Relaxed structures: Na3EuBi2S6

In Na3EuBi2S6, every Na atom was replaced by Li or K. Each began in the structure of Na3EuBi2S6, and the atoms and the lattice relaxed within its symmetry.

Li3EuBi2S6 (C2/m), spin-polarized, relaxed in r2SCAN:
{"group": "C2/m", "cell": {"a": 6.884, "b": 11.937, "c": 6.67, "beta": 109.55}, "sites": [["Bi", "4h", 0, 0.3349, 0.5], ["Eu", "2c", 0, 0, 0.5], ["Li", "2b", 0, 0.5, 0], ["Li", "4g", 0, 0.1829, 0], ["S", "4i", 0.2459, 0.5, 0.7604], ["S", "8j", 0.2477, 0.3324, 0.2406]]}

Li3EuBi2S6 (C2/m), spin-polarized, relaxed in HSE06:
{"group": "C2/m", "cell": {"a": 6.843, "b": 11.945, "c": 6.655, "beta": 110.04}, "sites": [["Bi", "4h", 0, 0.3349, 0.5], ["Eu", "2c", 0, 0, 0.5], ["Li", "2b", 0, 0.5, 0], ["Li", "4g", 0, 0.18, 0], ["S", "4i", 0.2469, 0, 0.2427], ["S", "8j", 0.2497, 0.3344, 0.2425]]}

K3EuBi2S6 (C2/m), spin-polarized, relaxed in r2SCAN:
{"group": "C2/m", "cell": {"a": 7.141, "b": 12.452, "c": 7.748, "beta": 108.1}, "sites": [["Bi", "4h", 0, 0.3335, 0.5], ["Eu", "2c", 0, 0, 0.5], ["K", "2b", 0, 0.5, 0], ["K", "4g", 0, 0.1679, 0], ["S", "4i", 0.2373, 0.5, 0.711], ["S", "8j", 0.2363, 0.1674, 0.7093]]}

K3EuBi2S6 (C2/m), spin-polarized, relaxed in HSE06:
{"group": "C2/m", "cell": {"a": 7.164, "b": 12.408, "c": 7.716, "beta": 108.02}, "sites": [["Bi", "4h", 0, 0.3336, 0.5], ["Eu", "2c", 0, 0, 0.5], ["K", "2b", 0, 0.5, 0], ["K", "4g", 0, 0.1686, 0], ["S", "4i", 0.2381, 0.5, 0.707], ["S", "8j", 0.2343, 0.1654, 0.7066]]}
